Computed properties of NbAgGa2 (I-4m2)

This crystal was modelled from NbAgAl2 (I-4m2; itself made from NbAl3 by substitution) by replacing Al by Ga.

Structure relaxed by PBEsol in a DFT program. Relaxed separately: the machine-learned potential PET-OMat-S and r2SCAN.

Computing times, on virtual CPUs of a shared Intel Xeon (Granite Rapids) server
Method | k-points | Work | Runs | Total CPU time
PBEsol | 9×9×9 | 5 cells of 4 atoms, relaxed, some with phonons, elastic constants, plasma energy and resistivity | 112 | 13 h
r2SCAN | 9×9×9 | 5 cells of 4 atoms, relaxed, some with phonons, elastic constants and plasma energy | 69 | 4.9 h
PET-OMat-S | n/a | 5 cells of 4 atoms, relaxed, some with phonons and elastic constants | 89 | 0.4 min
This crystal was computed as one of a series. A total includes any relaxation, mostly from another method's geometry, and further runs for band edges, spin states, other properties or references, whose cells and meshes can differ.

The plasma energy is the unscreened one, from the bands' slopes on the Fermi surface, which was sampled on a fine grid of its own, and not on the k-mesh. It is not the plasmon's energy, which is shifted by transitions between bands. Among metals that have been measured, Drude fits to optical data mostly come within 10% of such values for simple and noble metals. They are up to about 40% lower for transition metals and their compounds, and lower still for strongly correlated ones. The mean over directions is a root mean square. The resistivity is only the part that phonons cause in a perfect, ordered crystal, by the Boltzmann equation with harmonic phonons and no thermal expansion. In tests, half of 39 compounds measured 1.2 to 2 times PBEsol's, in part from their defects. A third measured more, carbides often several times as much, and a few somewhat less. The mean over directions is the inverse of the mean conductivity, and is near a polycrystal's value.

Method | Formation energy (eV/atom) | Volume per atom (Å³) | Resistivity from phonons at 300 K (mean over directions), in μΩ cm | Drude plasma energy (mean over directions), in eV
PBEsol | −0.099 | 16.25 | 45.7 | 3.95
PET-OMat-S | −0.058 | 17.03 | n/a | n/a
r2SCAN | −0.055 | 16.64 | n/a | 4.06

It has no band gap in PBEsol.

At 0 K, PBEsol finds no imaginary vibration in a supercell of 108 atoms.

Tetragonal, I-4m2 (No. 119), with a = 3.767 Å, c = 9.162 Å
Ga 2b (0, 0, 1/2), 2c (0, 1/2, 1/4)
Nb 2a (0, 0, 0)
Ag 2d (1/2, 0, 1/4)